Relaxed structures: Zr3GeO

In Zr3GeO, every Zr atom was replaced by Ti, Sn or Hf. Each began in the structure of Zr3GeO, and the atoms and the lattice relaxed within its symmetry.

Zr3GeO (Cmcm), relaxed in PBEsol (VASP):
{"group": "Cmcm", "cell": {"a": 3.522, "b": 10.905, "c": 8.519}, "sites": [["Ge", "4c", 0, 0.2526, 0.25], ["O", "4a", 0, 0, 0], ["Zr", "4c", 0, 0.0568, 0.75], ["Zr", "8f", 0, 0.3653, 0.5533]]}

Ti3GeO (Cmcm), relaxed in PBEsol (VASP):
{"group": "Cmcm", "cell": {"a": 3.206, "b": 10.202, "c": 7.975}, "sites": [["Ge", "4c", 0, 0.2545, 0.25], ["O", "4a", 0, 0, 0], ["Ti", "4c", 0, 0.0485, 0.75], ["Ti", "8f", 0, 0.3671, 0.5493]]}

Sn3GeO (Cmcm), unstable to distortion according to a learned potential, relaxed in r2SCAN (VASP):
{"group": "Cmcm", "cell": {"a": 3.944, "b": 11.847, "c": 9.057}, "sites": [["Ge", "4c", 0, 0.2808, 0.25], ["O", "4a", 0, 0, 0], ["Sn", "4c", 0, 0.0497, 0.75], ["Sn", "8f", 0, 0.3615, 0.5752]]}

Sn3GeO (Cmcm), unstable to distortion according to a learned potential, relaxed in PBEsol (VASP):
{"group": "Cmcm", "cell": {"a": 3.901, "b": 11.584, "c": 9.121}, "sites": [["Ge", "4c", 0, 0.2755, 0.25], ["O", "4a", 0, 0, 0], ["Sn", "4c", 0, 0.0484, 0.75], ["Sn", "8f", 0, 0.3619, 0.5702]]}

Hf3GeO (Cmcm), relaxed in PBEsol (VASP):
{"group": "Cmcm", "cell": {"a": 3.453, "b": 10.839, "c": 8.399}, "sites": [["Ge", "4c", 0, 0.2551, 0.25], ["Hf", "4c", 0, 0.0548, 0.75], ["Hf", "8f", 0, 0.3625, 0.5537], ["O", "4a", 0, 0, 0]]}

Ti3GeO (Cmcm), held on the lattice of Zr3GeO, relaxed in r2SCAN (VASP):
{"group": "Cmcm", "cell": {"a": 3.542, "b": 11.075, "c": 8.561}, "sites": [["Ge", "4c", 0, 0.2591, 0.25], ["O", "4a", 0, 0, 0], ["Ti", "4c", 0, 0.05, 0.75], ["Ti", "8f", 0, 0.3665, 0.5531]]}

Ti3GeO (Cmcm), held on the lattice of Zr3GeO, relaxed in PBEsol (VASP):
{"group": "Cmcm", "cell": {"a": 3.522, "b": 10.905, "c": 8.519}, "sites": [["Ge", "4c", 0, 0.255, 0.25], ["O", "4a", 0, 0, 0], ["Ti", "4c", 0, 0.0499, 0.75], ["Ti", "8f", 0, 0.3737, 0.5495]]}
